Relaxed structures: Zr4V2C3N3

One point defect at a time was put into Zr4V2C3N3: C vacancy (site 2 of 3); N vacancy (next to 6 V). The perfect cell has 36 atoms. Its lattice was held, and the atoms relaxed.

Zr4V2C3N3 (P3m1), spin-polarized, relaxed in r2SCAN (doubtful):
{"group": "P3m1", "cell": {"a": 3.218, "c": 15.338}, "sites": [["C", "1a", 0, 0, 0.523], ["C", "1a", 0, 0, 0.9886], ["C", "1c", "2/3", "1/3", 0.3413], ["N", "1b", "1/3", "2/3", 0.1665], ["N", "1b", "1/3", "2/3", 0.6705], ["N", "1c", "2/3", "1/3", 0.8157], ["V", "1a", 0, 0, 0.7334], ["V", "1c", "2/3", "1/3", 0.5948], ["Zr", "1a", 0, 0, 0.256], ["Zr", "1b", "1/3", "2/3", 0.4346], ["Zr", "1b", "1/3", "2/3", 0.8995], ["Zr", "1c", "2/3", "1/3", 0.076]]}

A neutral C vacancy (site 2 of 3) in Zr4V2C3N3 (P3m1), 36-atom cell, spin-polarized, relaxed in r2SCAN (doubtful):
{"group": "P31m", "cell": {"a": 5.574, "c": 15.338}, "sites": [["C", "2b", "1/3", "2/3", 0.6582], ["C", "3c", 0, 0.6635, 0.4788], ["C", "3c", 0, 0.6676, 0.0117], ["N", "1a", 0, 0, 0.1844], ["N", "2b", "1/3", "2/3", 0.1845], ["N", "3c", 0, 0.3358, 0.8333], ["N", "3c", 0, 0.3423, 0.3292], ["V", "1a", 0, 0, 0.4071], ["V", "2b", "1/3", "2/3", 0.4036], ["V", "3c", 0, 0.6594, 0.2653], ["Zr", "1a", 0, 0, 0.9221], ["Zr", "2b", "1/3", "2/3", 0.9239], ["Zr", "3c", 0, 0.3332, 0.0998], ["Zr", "3c", 0, 0.3459, 0.5637], ["Zr", "3c", 0, 0.6517, 0.748]]}

A neutral C vacancy (site 2 of 3) in Zr4V2C3N3 (P3m1), 36-atom cell, spin-polarized, relaxed in PBEsol (doubtful: the cells may differ in a second way, such as a distortion that only some of them made, so their differences needn't come from the stated change):
{"group": "P31m", "cell": {"a": 5.511, "c": 15.172}, "sites": [["C", "2b", "1/3", "2/3", 0.6565], ["C", "3c", 0, 0.6662, 0.4763], ["C", "3c", 0, 0.6677, 0.0127], ["N", "1a", 0, 0, 0.1858], ["N", "2b", "1/3", "2/3", 0.1866], ["N", "3c", 0, 0.3358, 0.8334], ["N", "3c", 0, 0.3508, 0.3262], ["V", "1a", 0, 0, 0.4084], ["V", "2b", "1/3", "2/3", 0.4013], ["V", "3c", 0, 0.7106, 0.2694], ["Zr", "1a", 0, 0, 0.9219], ["Zr", "2b", "1/3", "2/3", 0.9238], ["Zr", "3c", 0, 0.3365, 0.1012], ["Zr", "3c", 0, 0.3456, 0.5633], ["Zr", "3c", 0, 0.6526, 0.7478]]}

A neutral N vacancy (next to 6 V) in Zr4V2C3N3 (P3m1), 36-atom cell, spin-polarized, relaxed in r2SCAN:
{"group": "P31m", "cell": {"a": 5.574, "c": 15.338}, "sites": [["C", "3c", 0, 0.3308, 0.4764], ["C", "3c", 0, 0.3327, 0.0108], ["C", "3c", 0, 0.6664, 0.6596], ["N", "1a", 0, 0, 0.8345], ["N", "2b", "1/3", "2/3", 0.3324], ["N", "2b", "1/3", "2/3", 0.8352], ["N", "3c", 0, 0.6774, 0.1885], ["V", "3c", 0, 0.3588, 0.2545], ["V", "3c", 0, 0.6081, 0.4067], ["Zr", "1a", 0, 0, 0.1002], ["Zr", "1a", 0, 0, 0.5636], ["Zr", "2b", "1/3", "2/3", 0.0984], ["Zr", "2b", "1/3", "2/3", 0.5721], ["Zr", "3c", 0, 0.3324, 0.7449], ["Zr", "3c", 0, 0.6668, 0.9243]]}

A neutral N vacancy (next to 6 V) in Zr4V2C3N3 (P3m1), 36-atom cell, spin-polarized, relaxed in PBEsol:
{"group": "P31m", "cell": {"a": 5.511, "c": 15.172}, "sites": [["C", "3c", 0, 0.3281, 0.4735], ["C", "3c", 0, 0.3322, 0.0117], ["C", "3c", 0, 0.6673, 0.6582], ["N", "1a", 0, 0, 0.8348], ["N", "2b", "1/3", "2/3", 0.3309], ["N", "2b", "1/3", "2/3", 0.835], ["N", "3c", 0, 0.6813, 0.1929], ["V", "3c", 0, 0.3638, 0.2554], ["V", "3c", 0, 0.6276, 0.4057], ["Zr", "1a", 0, 0, 0.1024], ["Zr", "1a", 0, 0, 0.5635], ["Zr", "2b", "1/3", "2/3", 0.1003], ["Zr", "2b", "1/3", "2/3", 0.5694], ["Zr", "3c", 0, 0.3328, 0.7444], ["Zr", "3c", 0, 0.6666, 0.9249]]}
